Relaxed structures: HfZr2N3

Biaxial strain was applied to HfZr2N3 in the (0001) plane. Positive strain is tensile. Indices refer to the conventional cell of the ordered crystal (P-3m1). On the cubic axes of the simpler crystal in which Zr and Hf aren't told apart, (0001) is of the type {111}. The atoms and the rest of the lattice relaxed, so that the only stress is the imposed one.

HfZr2N3 (P-3m1), -1% biaxial strain in the (0001) plane, relaxed in PBEsol (VASP):
{"group": "P-3m1", "cell": {"a": 3.169, "c": 7.944}, "sites": [["Hf", "1a", 0, 0, 0], ["N", "1b", 0, 0, 0.5], ["N", "2d", "1/3", "2/3", 0.16], ["Zr", "2d", "1/3", "2/3", 0.6666]]}

HfZr2N3 (P-3m1), -2% biaxial strain in the (0001) plane, relaxed in PBEsol (VASP):
{"group": "P-3m1", "cell": {"a": 3.137, "c": 8.011}, "sites": [["Hf", "1a", 0, 0, 0], ["N", "1b", 0, 0, 0.5], ["N", "2d", "1/3", "2/3", 0.16], ["Zr", "2d", "1/3", "2/3", 0.6667]]}

HfZr2N3 (P-3m1), -3% biaxial strain in the (0001) plane, relaxed in PBEsol (VASP):
{"group": "P-3m1", "cell": {"a": 3.105, "c": 8.077}, "sites": [["Hf", "1a", 0, 0, 0], ["N", "1b", 0, 0, 0.5], ["N", "2d", "1/3", "2/3", 0.1599], ["Zr", "2d", "1/3", "2/3", 0.6668]]}

HfZr2N3 (P-3m1), -3% biaxial strain in the (0001) plane, other dimensions held, relaxed in PBEsol (VASP):
{"group": "P-3m1", "cell": {"a": 3.105, "c": 7.877}, "sites": [["Hf", "1a", 0, 0, 0], ["N", "1b", 0, 0, 0.5], ["N", "2d", "1/3", "2/3", 0.1605], ["Zr", "2d", "1/3", "2/3", 0.6669]]}
